Crystal record: Ag2GeSeTe2 (Cmc21)

Ag2GeSeTe2 was built from Ag2SnSeTe2 (Cmc21) by replacing Sn by Ge.

How was it computed?
We optimised the atoms and lattice with plane-wave r2SCAN in our DFT code, keeping the symmetry. We then ran G0W0@r2SCAN (VASP) on the result.

Computing times, on virtual CPUs of a shared AMD EPYC server
Method | k-points | One run
r2SCAN (our DFT code) | 5×5×4 | 99 s on 2 CPUs
r2SCAN+D3(BJ) (our DFT code) | 5×5×4 | 74 s on 2 CPUs
HSE06 (our DFT code) | 3×3×2 | 99 s on 2 CPUs
HISS+SOC (our DFT code) | 3×3×2 | 3.8 min on 8 CPUs
G0W0@r2SCAN (VASP) | 2×2×2 | not given
One run is the wall time to compute the 12-atom cell from scratch, at fixed geometry with those k-points, plus any analysis of its bands, orbitals and charges, which differs between methods.

The G0W0@r2SCAN gap is rough, as its basis and k-mesh aren't fully converged. Spin-orbit coupling is left out of the properties listed below, though the crystal holds Te. For the thermal conductivity, force constants were fitted to randomly displaced supercells, with k-meshes of their own, for the phonons' Boltzmann equation with three-phonon, four-phonon and isotope scattering. The crystal is perfect, ordered and at its 0 K volume, and conduction and scattering by electrons are left out. With r2SCAN or PBEsol, half of about 90 measured crystals came within a fifth and nine in ten within a factor of 2, not counting the softest and most anharmonic, for which no value is given. Heat that tunnels between modes is added, by Wigner's formula. Where a gap was too narrow for Born charges, long-range dipole forces are left out, which in tests changed a value by up to about 10%. A random alloy can conduct several times less than an ordered one, and tens of times less if its masses differ widely. A learned potential lacks long-range dipole forces, and is typically 10 to 25% from DFT.

Where are the atoms?
data_Ag2GeSeTe2
_symmetry_space_group_name_H-M 'Cmc21'
_symmetry_Int_Tables_number 36
_cell_length_a 13.258
_cell_length_b 7.536
_cell_length_c 7.062
_cell_angle_alpha 90
_cell_angle_beta 90
_cell_angle_gamma 90
loop_
_atom_site_label
_atom_site_fract_x
_atom_site_fract_y
_atom_site_fract_z
Se1 0 0.3519 0.1493
Ag1 0.1525 0.1663 0.0012
Ge1 0 0.6501 0.0102
Te1 0.3394 0.3127 0.1107

What does the calculation predict?
Property | r2SCAN | G0W0@r2SCAN
Band gap (eV) | 0.17 | 0.49
Formation energy (eV/atom) | −0.121 | n/a
Volume per atom (Å³) | 29.40 | n/a
Mean lattice thermal conductivity at 300 K (W/(m K)) | 0.569 | n/a

The machine-learned potential PET-MAD-S 1.6 disagrees on the mean lattice thermal conductivity at 300 K, giving 0.388 W/(m K). The hybrid HISS+SOC in our DFT code disagrees on the band gap, giving 0.77 eV.

What is known of its stability?
At 0 K, r2SCAN finds no imaginary vibration at the zone centre.